Relaxed structures: BaB6

One point defect at a time was put into BaB6: B vacancy; Ba vacancy; B interstitial. The perfect cell has 28 atoms. Its lattice was held, and the atoms relaxed.

A neutral B vacancy in BaB6 (Pm-3m), 28-atom cell, spin-polarized, relaxed in PBEsol:
{"group": "I4mm", "cell": {"a": 8.482, "c": 8.482}, "sites": [["B", "2a", 0, 0, 0.1489], ["B", "2a", 0, 0, 0.357], ["B", "2a", 0, 0, 0.6313], ["B", "4b", 0, 0.5, 0.1474], ["B", "4b", 0, 0.5, 0.351], ["B", "8d", 0, 0.1497, 0.0095], ["B", "8d", 0, 0.1517, 0.4983], ["B", "8d", 0, 0.3509, 0.9998], ["B", "8d", 0, 0.3531, 0.4979], ["Ba", "8c", 0.2491, 0.2491, 0.7479]]}

A neutral Ba vacancy in BaB6 (Pm-3m), 28-atom cell, relaxed in PBEsol:
{"group": "Im-3m", "cell": {"a": 8.482}, "sites": [["B", "48k", 0.1008, 0.2491, 0.2491], ["Ba", "6b", 0, 0, 0.5]]}

A neutral B interstitial in BaB6 (Pm-3m), 28-atom cell, relaxed in PBEsol:
29
Lattice="4.2408 4.2408 4.2408 -4.2408 4.2408 -4.2408 -4.2408 4.2408 4.2408" pbc="T T T"
B -3.534 5.534 -2.104
B -5.127 6.302 -2.104
B -2.277 6.302 -0.899
Ba -4.266 8.487 0.089
B -2.173 6.302 0.874
B 0.706 2.828 2.137
B -2.124 3.325 2.137
B -2.112 5.052 2.137
B -5.065 6.302 2.137
B -3.374 6.302 2.137
B -0.86 6.302 2.137
B 0.889 6.302 2.137
B -6.264 7.513 2.137
B -2.112 7.551 2.137
B -6.275 9.174 2.137
B -2.124 9.278 2.137
B -5.176 10.542 2.137
B -3.405 10.542 2.137
B -2.173 6.302 3.401
B 2.124 6.302 3.393
B -2.147 10.542 3.399
Ba -4.266 8.487 4.186
Ba -4.266 12.598 4.186
Ba -0.025 8.357 4.33
B 2.094 6.302 5.117
B -2.117 10.542 5.123
B -2.277 6.302 5.173
B -2.034 7.67 6.378
B -2.023 9.331 6.378
